Computed properties of Ba3MgO4 (Pmmm)

This crystal was derived from Ca3MgO4 (Pmmm) by replacing Ca by Ba.

The geometry is from HSE06 (VASP, 520 eV cutoff) under symmetry constraints. Values from r2SCAN (VASP) and the machine-learned potential MACE-MPA-0 follow a separate relaxation.

Computing times, on virtual CPUs of a shared Intel Xeon server
Method | k-points | One run
HSE06 (VASP) | 4×3×2 | 4.9 min on 8 CPUs
r2SCAN (VASP) | 7×5×4 | 4.1 min on 1 CPU
r2SCAN+D4 (VASP) | 7×5×4 | 7.6 min on 1 CPU
mBEEF (VASP) | 7×5×4 | 4.7 min on 1 CPU
revPBE0 (VASP) | 4×3×2 | 3.6 min on 4 CPUs
HSE06+BSE (VASP) | 7×5×3 | 8.9 min on 16 CPUs
MACE-MPA-0 | n/a | under 1 s on 1 CPU
One run is the wall time to compute the 8-atom cell from scratch, at fixed geometry with those k-points, plus any analysis of its bands, orbitals and charges, which differs between methods. Semilocal runs correct the energies, forces and stresses of HSE06 (VASP) for a coarse k-mesh, and a single run's time leaves them out. The time of a method with +BSE in its name includes its semilocal bands and screening, but not the run whose gap it borrows.

A machine-learned potential finds that this structure, once disturbed, distorts and gains at least 130 meV per atom. The HSE06 k-mesh is coarse, which can put its gap about 0.05 eV off.

The crystal is orthorhombic (Pmmm). Its primitive cell in extended XYZ format, in Å:
8
Lattice="3.6401 0 0 0 5.3259 0 0 0 7.5801" pbc="T T T"
O 0 2.663 0
O 0 2.663 3.79
O 1.82 0 2.251
O 1.82 0 5.329
Mg 0 0 3.79
Ba 0 0 0
Ba 1.82 2.663 2.013
Ba 1.82 2.663 5.567

Ba has 6 O at 2.54 to 2.89 Å; Mg has 6 O at 2.38 to 2.66 Å.

At 0 K, PBEsol in the program VASP finds it unstable, with imaginary vibration at the zone centre (down to 272i cm⁻¹).

Property | Method and value
Band gap (eV) | HSE06 gives 3.03, r2SCAN gives 2.04
Formation energy (eV/atom) | HSE06 gives −2.370, r2SCAN gives −2.558, MACE-MPA-0 gives −2.384
Volume per atom (Å³) | HSE06 gives 18.37, r2SCAN gives 18.50, MACE-MPA-0 gives 19.19
Highest TO phonon at Γ (cm⁻¹) | MACE-MPA-0 gives 436

In HSE06 the valence edge is mainly O p; the conduction edge is mainly Ba d. revPBE0 typically makes a semiconductor's gap 0.6 eV too wide. The hybrid revPBE0 in the program VASP disagrees on the band gap, giving 3.83 eV. Excitons were added by the Bethe-Salpeter equation (HSE06+BSE, in VASP), on r2SCAN bands moved rigidly to the gap of HSE06. The equation's k-mesh and limited bands can put its refractive index 5% off, or 10% near the absorption edge. HSE06's gap is often 1 to 3 eV too narrow in a wide-gap crystal, and about 1 eV in a thin film, which puts the excitons too low by as much, and an index up to 15% too high. In HSE06+BSE, the mean refractive index at 589 nm is 2.14.